Relaxed structures: MgBeSi2As4

In MgBeSi2As4, every Si atom was replaced by Ge or Pb. Each began in the structure of MgBeSi2As4, and the atoms and the lattice relaxed within its symmetry.

MgBeSi2As4 (I-4), relaxed in BEEF-vdW (VASP):
{"group": "I-4", "cell": {"a": 5.632, "c": 11.023}, "sites": [["As", "8g", 0.2294, 0.243, 0.6336], ["Be", "2d", 0, 0.5, 0.75], ["Mg", "2a", 0, 0, 0], ["Si", "2b", 0, 0, 0.5], ["Si", "2c", 0, 0.5, 0.25]]}

MgBeSi2As4 (I-4), relaxed in r2SCAN+rVV10+SOC (our DFT code):
{"group": "I-4", "cell": {"a": 5.562, "c": 10.855}, "sites": [["As", "8g", 0.2297, 0.2411, 0.6336], ["Be", "2d", 0, 0.5, 0.75], ["Mg", "2a", 0, 0, 0], ["Si", "2b", 0, 0, 0.5], ["Si", "2c", 0, 0.5, 0.25]]}

MgBeSi2As4 (I-4), relaxed in HISS (our DFT code):
{"group": "I-4", "cell": {"a": 5.554, "c": 10.831}, "sites": [["As", "8g", 0.2298, 0.2392, 0.6336], ["Be", "2d", 0, 0.5, 0.75], ["Mg", "2a", 0, 0, 0], ["Si", "2b", 0, 0, 0.5], ["Si", "2c", 0, 0.5, 0.25]]}

MgBeGe2As4 (I-4), relaxed in BEEF-vdW (VASP):
{"group": "I-4", "cell": {"a": 5.709, "c": 11.382}, "sites": [["As", "8g", 0.2277, 0.2572, 0.6337], ["Be", "2d", 0, 0.5, 0.75], ["Ge", "2b", 0, 0, 0.5], ["Ge", "2c", 0, 0.5, 0.25], ["Mg", "2a", 0, 0, 0]]}

MgBeGe2As4 (I-4), relaxed in r2SCAN+rVV10+SOC (our DFT code):
{"group": "I-4", "cell": {"a": 5.616, "c": 11.145}, "sites": [["As", "8g", 0.2283, 0.2533, 0.6337], ["Be", "2d", 0, 0.5, 0.75], ["Ge", "2b", 0, 0, 0.5], ["Ge", "2c", 0, 0.5, 0.25], ["Mg", "2a", 0, 0, 0]]}

MgBeGe2As4 (I-4), relaxed in HISS (our DFT code):
{"group": "I-4", "cell": {"a": 5.61, "c": 11.108}, "sites": [["As", "8g", 0.2286, 0.2507, 0.6336], ["Be", "2d", 0, 0.5, 0.75], ["Ge", "2b", 0, 0, 0.5], ["Ge", "2c", 0, 0.5, 0.25], ["Mg", "2a", 0, 0, 0]]}

MgBePb2As4 (I-4), relaxed in LDA (GPAW):
{"group": "I-4", "cell": {"a": 5.789, "c": 11.942}, "sites": [["As", "8g", 0.2059, 0.7245, 0.8653], ["Be", "2d", 0, 0.5, 0.75], ["Mg", "2a", 0, 0, 0], ["Pb", "2b", 0, 0, 0.5], ["Pb", "2c", 0, 0.5, 0.25]]}

MgBePb2As4 (I-4), relaxed in BEEF-vdW (VASP):
{"group": "I-4", "cell": {"a": 5.974, "c": 12.286}, "sites": [["As", "8g", 0.2025, 0.7245, 0.8656], ["Be", "2d", 0, 0.5, 0.75], ["Mg", "2a", 0, 0, 0], ["Pb", "2b", 0, 0, 0.5], ["Pb", "2c", 0, 0.5, 0.25]]}

MgBePb2As4 (I-4), relaxed in r2SCAN+rVV10+SOC (our DFT code):
{"group": "I-4", "cell": {"a": 5.85, "c": 12.016}, "sites": [["As", "8g", 0.2078, 0.7253, 0.8656], ["Be", "2d", 0, 0.5, 0.75], ["Mg", "2a", 0, 0, 0], ["Pb", "2b", 0, 0, 0.5], ["Pb", "2c", 0, 0.5, 0.25]]}

MgBePb2As4 (I-4), relaxed in HISS (our DFT code):
{"group": "I-4", "cell": {"a": 5.849, "c": 11.955}, "sites": [["As", "8g", 0.2127, 0.7258, 0.8657], ["Be", "2d", 0, 0.5, 0.75], ["Mg", "2a", 0, 0, 0], ["Pb", "2b", 0, 0, 0.5], ["Pb", "2c", 0, 0.5, 0.25]]}

MgBeGe2As4 (I-4), held on the lattice of MgBeSi2As4, relaxed in PBEsol (our DFT code):
{"group": "I-4", "cell": {"a": 5.56, "c": 10.866}, "sites": [["As", "8g", 0.2265, 0.256, 0.6345], ["Be", "2d", 0, 0.5, 0.75], ["Ge", "2b", 0, 0, 0.5], ["Ge", "2c", 0, 0.5, 0.25], ["Mg", "2a", 0, 0, 0]]}

MgBeGe2As4 (I-4), held on the lattice of MgBeSi2As4, relaxed in BEEF-vdW (VASP):
{"group": "I-4", "cell": {"a": 5.632, "c": 11.023}, "sites": [["As", "8g", 0.2272, 0.258, 0.6339], ["Be", "2d", 0, 0.5, 0.75], ["Ge", "2b", 0, 0, 0.5], ["Ge", "2c", 0, 0.5, 0.25], ["Mg", "2a", 0, 0, 0]]}

MgBeGe2As4 (I-4), held on the lattice of MgBeSi2As4, relaxed in r2SCAN+rVV10+SOC (our DFT code):
{"group": "I-4", "cell": {"a": 5.562, "c": 10.855}, "sites": [["As", "8g", 0.2278, 0.2543, 0.6339], ["Be", "2d", 0, 0.5, 0.75], ["Ge", "2b", 0, 0, 0.5], ["Ge", "2c", 0, 0.5, 0.25], ["Mg", "2a", 0, 0, 0]]}

MgBeGe2As4 (I-4), held on the lattice of MgBeSi2As4, relaxed in HSE06 (our DFT code):
{"group": "I-4", "cell": {"a": 5.572, "c": 10.883}, "sites": [["As", "8g", 0.2274, 0.2542, 0.6341], ["Be", "2d", 0, 0.5, 0.75], ["Ge", "2b", 0, 0, 0.5], ["Ge", "2c", 0, 0.5, 0.25], ["Mg", "2a", 0, 0, 0]]}

MgBeGe2As4 (I-4), held on the lattice of MgBeSi2As4, relaxed in HISS (our DFT code):
{"group": "I-4", "cell": {"a": 5.553, "c": 10.831}, "sites": [["As", "8g", 0.228, 0.252, 0.6339], ["Be", "2d", 0, 0.5, 0.75], ["Ge", "2b", 0, 0, 0.5], ["Ge", "2c", 0, 0.5, 0.25], ["Mg", "2a", 0, 0, 0]]}
